Crystal record: Ta2WSi2C5 (P3m1)

Ta2WSi2C5 was modelled from Ta2MoSi2C5 (P3m1; itself made from SiC by substitution) by rearranging the Si and Ta atoms into a pattern of space group P3m1, then replacing Mo by W.

How was it computed?
PBEsol: plane-wave DFT (VASP), gave the structure
HSE06: hybrid DFT (VASP), at the PBEsol geometry

Computing times, on virtual CPUs of a shared Intel Xeon server
Method | k-points | One run
PBEsol (VASP) | 12×12×1 | 2.2 min on 8 CPUs
r2SCAN (VASP) | 12×12×1 | 18 min on 2 CPUs
SCAN+rVV10 (VASP) | 12×12×1 | 11 min on 2 CPUs
HSE06 (VASP) | 12×12×1 | 80 min on 16 CPUs
One run is the wall time to compute the 20-atom cell from scratch, at fixed geometry with those k-points, plus any analysis of its bands, orbitals and charges, which differs between methods. HSE06 (VASP) takes its exact exchange from every second k-point along each axis.

The formation energy's elemental references include diamond-cubic C. HSE06 tends to make a metal's bands too wide and its moments too large, so a GGA is often nearer to measurement. The density of states is a broadened average over interpolated bands, and can be 20% or more from the value at the Fermi level itself.

What does the calculation predict?
Method | Formation energy (eV/atom) | Volume per atom (Å³) | Density of states within 0.4 eV of E_F (states/eV per atom)
PBEsol | 0.156 | 12.25 | 0.39
HSE06 | n/a | n/a | 0.27

It has no band gap in PBEsol, and the states at the Fermi level are mainly Ta d and W d. It has none in HSE06 either.

What is known of its stability?
At 0 K, the machine-learned potential PET-OMat-S finds no imaginary vibration in a supercell of 80 atoms. In PBEsol it is unstable against its elements.

Where are the atoms?
The crystal is trigonal (P3m1). Its primitive cell in POSCAR format:
Ta2WSi2C5
1.0
3.1908 0 0
-1.5954 2.7633 0
0 0 27.7802
C Si Ta W
10 4 4 2
Direct
0.3333 0.6667 0.4724
0.3333 0.6667 0.9877
0 0 0.1848
0 0 0.6648
0.6667 0.3333 0.0774
0.6667 0.3333 0.5622
0.3333 0.6667 0.2747
0.3333 0.6667 0.7724
0.6667 0.3333 0.3634
0.6667 0.3333 0.8802
0.6667 0.3333 0.007
0.6667 0.3333 0.4929
0.6667 0.3333 0.2952
0.3333 0.6667 0.2048
0.6667 0.3333 0.8049
0.3333 0.6667 0.6981
0.3333 0.6667 0.3952
0.3333 0.6667 0.9093
0 0 0.1091
0 0 0.5935